Relaxed structures: Ti3Sn

In Ti3Sn, one Ti atom in 24 was replaced by Si or La. All runs used one cell of 32 atoms, in which the atoms and the lattice relaxed.

Si substituting for Ti in Ti3Sn (Pm-3m), 1 in 24, relaxed in r2SCAN (our DFT code):
{"group": "P4/mmm", "cell": {"a": 8.496, "c": 7.885}, "sites": [["Si", "1a", 0, 0, 0], ["Sn", "4j", 0.2582, 0.2582, 0], ["Sn", "4k", 0.2465, 0.2465, 0.5], ["Ti", "1b", 0, 0, 0.5], ["Ti", "1c", 0.5, 0.5, 0], ["Ti", "1d", 0.5, 0.5, 0.5], ["Ti", "2e", 0, 0.5, 0.5], ["Ti", "2f", 0, 0.5, 0], ["Ti", "8s", 0, 0.2417, 0.237], ["Ti", "8t", 0.247, 0.5, 0.2498]]}

Si substituting for Ti in Ti3Sn (Pm-3m), 1 in 24, relaxed in PBEsol (our DFT code):
{"group": "P4/mmm", "cell": {"a": 8.469, "c": 7.703}, "sites": [["Si", "1a", 0, 0, 0], ["Sn", "4j", 0.2588, 0.2588, 0], ["Sn", "4k", 0.2462, 0.2462, 0.5], ["Ti", "1b", 0, 0, 0.5], ["Ti", "1c", 0.5, 0.5, 0], ["Ti", "1d", 0.5, 0.5, 0.5], ["Ti", "2e", 0, 0.5, 0.5], ["Ti", "2f", 0, 0.5, 0], ["Ti", "8s", 0, 0.2415, 0.2372], ["Ti", "8t", 0.2462, 0.5, 0.2517]]}

Si substituting for Ti in Ti3Sn (Pm-3m), 1 in 24, relaxed in BEEF-vdW (VASP):
{"group": "P4/mmm", "cell": {"a": 8.562, "c": 7.832}, "sites": [["Si", "1a", 0, 0, 0], ["Sn", "4j", 0.2587, 0.2587, 0], ["Sn", "4k", 0.2461, 0.2461, 0.5], ["Ti", "1b", 0, 0, 0.5], ["Ti", "1c", 0.5, 0.5, 0], ["Ti", "1d", 0.5, 0.5, 0.5], ["Ti", "2e", 0, 0.5, 0.5], ["Ti", "2f", 0, 0.5, 0], ["Ti", "8s", 0, 0.2413, 0.2368], ["Ti", "8t", 0.2464, 0.5, 0.2514]]}

Si substituting for Ti in Ti3Sn (Pm-3m), 1 in 24, relaxed in r2SCAN+SOC (our DFT code):
{"group": "P4/mmm", "cell": {"a": 8.497, "c": 7.877}, "sites": [["Si", "1a", 0, 0, 0], ["Sn", "4j", 0.2582, 0.2582, 0], ["Sn", "4k", 0.2465, 0.2465, 0.5], ["Ti", "1b", 0, 0, 0.5], ["Ti", "1c", 0.5, 0.5, 0], ["Ti", "1d", 0.5, 0.5, 0.5], ["Ti", "2e", 0, 0.5, 0.5], ["Ti", "2f", 0, 0.5, 0], ["Ti", "8s", 0, 0.2416, 0.237], ["Ti", "8t", 0.247, 0.5, 0.25]]}

Si substituting for Ti in Ti3Sn (Pm-3m), 1 in 24, relaxed in HSE06 (our DFT code):
{"group": "P4/mmm", "cell": {"a": 8.452, "c": 7.91}, "sites": [["Si", "1a", 0, 0, 0], ["Sn", "4j", 0.2569, 0.2569, 0], ["Sn", "4k", 0.2472, 0.2472, 0.5], ["Ti", "1b", 0, 0, 0.5], ["Ti", "1c", 0.5, 0.5, 0], ["Ti", "1d", 0.5, 0.5, 0.5], ["Ti", "2e", 0, 0.5, 0.5], ["Ti", "2f", 0, 0.5, 0], ["Ti", "8s", 0, 0.2419, 0.2387], ["Ti", "8t", 0.2484, 0.5, 0.2479]]}

La substituting for Ti in Ti3Sn (Pm-3m), 1 in 24, relaxed in r2SCAN (our DFT code):
{"group": "P4/mmm", "cell": {"a": 8.419, "c": 8.307}, "sites": [["La", "1a", 0, 0, 0], ["Sn", "4j", 0.2612, 0.2612, 0], ["Sn", "4k", 0.25, 0.25, 0.5], ["Ti", "1b", 0, 0, 0.5], ["Ti", "1c", 0.5, 0.5, 0], ["Ti", "1d", 0.5, 0.5, 0.5], ["Ti", "2e", 0, 0.5, 0.5], ["Ti", "2f", 0, 0.5, 0], ["Ti", "8s", 0, 0.2587, 0.2551], ["Ti", "8t", 0.2518, 0.5, 0.2558]]}

La substituting for Ti in Ti3Sn (Pm-3m), 1 in 24, relaxed in PBEsol (our DFT code):
{"group": "P4/mmm", "cell": {"a": 8.421, "c": 8.038}, "sites": [["La", "1a", 0, 0, 0], ["Sn", "4j", 0.2603, 0.2603, 0], ["Sn", "4k", 0.2493, 0.2493, 0.5], ["Ti", "1b", 0, 0, 0.5], ["Ti", "1c", 0.5, 0.5, 0], ["Ti", "1d", 0.5, 0.5, 0.5], ["Ti", "2e", 0, 0.5, 0.5], ["Ti", "2f", 0, 0.5, 0], ["Ti", "8s", 0, 0.2586, 0.2539], ["Ti", "8t", 0.2523, 0.5, 0.2553]]}

La substituting for Ti in Ti3Sn (Pm-3m), 1 in 24, relaxed in BEEF-vdW (VASP):
{"group": "P4/mmm", "cell": {"a": 8.436, "c": 8.363}, "sites": [["La", "1a", 0, 0, 0], ["Sn", "4j", 0.2614, 0.2614, 0], ["Sn", "4k", 0.2497, 0.2497, 0.5], ["Ti", "1b", 0, 0, 0.5], ["Ti", "1c", 0.5, 0.5, 0], ["Ti", "1d", 0.5, 0.5, 0.5], ["Ti", "2e", 0, 0.5, 0.5], ["Ti", "2f", 0, 0.5, 0], ["Ti", "8s", 0, 0.26, 0.2564], ["Ti", "8t", 0.2524, 0.5, 0.2576]]}

La substituting for Ti in Ti3Sn (Pm-3m), 1 in 24, relaxed in r2SCAN+SOC (our DFT code):
{"group": "P4/mmm", "cell": {"a": 8.415, "c": 8.311}, "sites": [["La", "1a", 0, 0, 0], ["Sn", "4j", 0.2613, 0.2613, 0], ["Sn", "4k", 0.2499, 0.2499, 0.5], ["Ti", "1b", 0, 0, 0.5], ["Ti", "1c", 0.5, 0.5, 0], ["Ti", "1d", 0.5, 0.5, 0.5], ["Ti", "2e", 0, 0.5, 0.5], ["Ti", "2f", 0, 0.5, 0], ["Ti", "8s", 0, 0.2588, 0.2552], ["Ti", "8t", 0.2518, 0.5, 0.2559]]}

La substituting for Ti in Ti3Sn (Pm-3m), 1 in 24, relaxed in HSE06 (our DFT code):
{"group": "P4/mmm", "cell": {"a": 8.366, "c": 8.366}, "sites": [["La", "1a", 0, 0, 0], ["Sn", "4j", 0.2614, 0.2614, 0], ["Sn", "4k", 0.2506, 0.2506, 0.5], ["Ti", "1b", 0, 0, 0.5], ["Ti", "1c", 0.5, 0.5, 0], ["Ti", "1d", 0.5, 0.5, 0.5], ["Ti", "2e", 0, 0.5, 0.5], ["Ti", "2f", 0, 0.5, 0], ["Ti", "8s", 0, 0.26, 0.2557], ["Ti", "8t", 0.2508, 0.5, 0.2546]]}
